Computed properties of Ca4BiAsO (Cmcm)

This crystal was modelled from Ca4Bi2O (I4/mmm) by replacing 50% of the Bi by As in an ordered pattern.

The geometry is from r2SCAN (VASP, 520 eV cutoff) under symmetry constraints. Single-point runs followed with the hybrid HSE06 (VASP). Values from PBEsol (VASP) follow a separate relaxation.

Computing times, on virtual CPUs of a shared Intel Xeon server
Method | k-points | One run
r2SCAN (VASP) | 4×4×4 | not given
r2SCAN (GPAW) | 4×4×4 | 36 min on 8 CPUs
PBEsol (VASP) | 4×4×4 | not given
SCAN (VASP) | 4×4×4 | not given
DD-r2SCANH (VASP) | 2×2×2 | not given
HSE06 (VASP) | 2×2×2 | not given
One run is the wall time to compute the 14-atom cell from scratch, at fixed geometry with those k-points, plus any analysis of its bands, orbitals and charges, which differs between methods. One run of DD-r2SCANH (VASP) leaves out the run for its permittivity.

Spin-orbit coupling is left out of the properties listed below, though the crystal holds Bi.

Property | r2SCAN | HSE06 | PBEsol
Band gap (eV) | 1.36 | 1.68 | 0.88
Formation energy (eV/atom) | −1.830 | n/a | −1.654
Volume per atom (Å³) | 24.76 | n/a | 24.11
Harmonic-mean electron mass (m_e) | 0.273 | n/a | 0.231
Harmonic-mean hole mass (m_e) | 0.27 | n/a | 0.22

In r2SCAN the gap is indirect; the valence edge is mainly Bi p and As p; the conduction edge is mainly Ca d.

At 0 K, the machine-learned potential SevenNet-l3i5+D3(BJ) finds no imaginary vibration in a supercell of 56 atoms. Its r2SCAN energy of mixing from Ca4Bi2O and Ca4As2O in the I4/mmm structure is +19 meV/atom.

The crystal is orthorhombic (Cmcm). Its primitive cell in extended XYZ format, in Å:
14
Lattice="-4.6516 4.6516 0 -4.629 -4.629 0 2.3145 2.3145 8.0492" pbc="T T T"
O -2.315 -2.315 7.926
O -4.64 0.011 0.123
Ca -4.646 2.331 0
Ca -4.635 -2.309 0
Ca -2.32 0.006 0
Ca -6.96 0.017 0
Ca 0 0 2.887
Ca -4.64 0.011 2.574
Ca -2.326 2.326 5.162
Ca -2.315 -2.315 5.475
As 0 0 5.908
As -2.326 2.326 2.142
Bi -4.64 0.011 5.737
Bi -2.315 -2.315 2.312